Relaxed structures: Si5GeN8

In Si5GeN8, every N atom was replaced by P, As or Sb. Each began in the structure of Si5GeN8, and the atoms and the lattice relaxed within its symmetry.

Si5GeP8 (Pm), unstable to distortion according to a learned potential, relaxed in PBE (VASP):
{"group": "Pm", "cell": {"a": 9.652, "b": 3.649, "c": 9.678, "beta": 118.94}, "sites": [["Ge", "1b", 0.8319, 0.5, 0.2095], ["P", "1a", 0.2522, 0, 0.0262], ["P", "1a", 0.3315, 0, 0.66], ["P", "1a", 0.7736, 0, 0.7355], ["P", "1a", 0.9865, 0, 0.3427], ["P", "1b", 0.0217, 0.5, 0.6326], ["P", "1b", 0.376, 0.5, 0.3841], ["P", "1b", 0.603, 0.5, 0.9619], ["P", "1b", 0.6615, 0.5, 0.3224], ["Si", "1a", 0.1663, 0, 0.7626], ["Si", "1a", 0.2436, 0, 0.4004], ["Si", "1a", 0.5893, 0, 0.8147], ["Si", "1b", 0.3995, 0.5, 0.1599], ["Si", "1b", 0.7633, 0.5, 0.5876]]}
